Crystal record: InAl2N2P (P3m1)

The starting structure is that of AlN (F-43m), with 1/3 of the N replaced by P and 1/3 of the Al replaced by In in one ordered arrangement.

Method
We optimised the atoms and lattice with plane-wave r2SCAN in VASP, keeping the symmetry. For comparison we relaxed it with PBEsol (VASP) and the machine-learned potential PET-MAD-S 1.6.

Computing times, on virtual CPUs of a shared Intel Xeon server
Method | k-points | One run
r2SCAN (VASP) | 13×13×4 | not given
r2SCAN (GPAW) | 13×13×4 | 6.8 min on 2 CPUs
PBEsol (VASP) | 13×13×4 | not given
PET-MAD-S 1.6 | n/a | under 1 s on 1 CPU
One run is the wall time to compute the 6-atom cell from scratch, at fixed geometry with those k-points, plus any analysis of its bands, orbitals and charges, which differs between methods.

The formation energy's elemental references include orthorhombic P. The hardness isn't simulated, but is estimated as 0.151 times the shear modulus, by Teter's empirical rule. In tests on known covalent crystals, that was typically within 20% of the measured hardness, and at times 50% off. It leaves out the hardening of real samples by alloying, dopants and other defects. The density of states is a broadened average over interpolated bands, and can be 20% or more from the value at the Fermi level itself.

Properties
Property | r2SCAN | PBEsol | PET-MAD-S 1.6
Formation energy (eV/atom) | −0.596 | −0.476 | −0.586
Volume per atom (Å³) | 15.23 | 15.17 | 15.12
Bulk modulus (GPa) | n/a | 124 | 124
Vickers hardness estimate (GPa) | n/a | 7.6 | 9.2
Density of states at E_F (states/eV per atom) | 0.06 | 0.08 | n/a
Shear modulus (GPa) | n/a | 50 | 61

It has no band gap in r2SCAN, and the states at the Fermi level are mainly P p.

Stability
At 0 K, PET-MAD-S 1.6 finds no imaginary vibration in a supercell of 24 atoms.

Structure
{"space_group": "P3m1 (No. 156)", "abc_angstrom": [3.482, 3.482, 8.702], "angles": [90, 90, 120], "sites": [["N", "1c", 0.6667, 0.3333, 0.0887], ["N", "1a", 0, 0, 0.7479], ["Al", "1c", 0.6667, 0.3333, 0.3034], ["Al", "1b", 0.3333, 0.6667, 0.6893], ["P", "1b", 0.3333, 0.6667, 0.4204], ["In", "1a", 0, 0, 0.0003]]}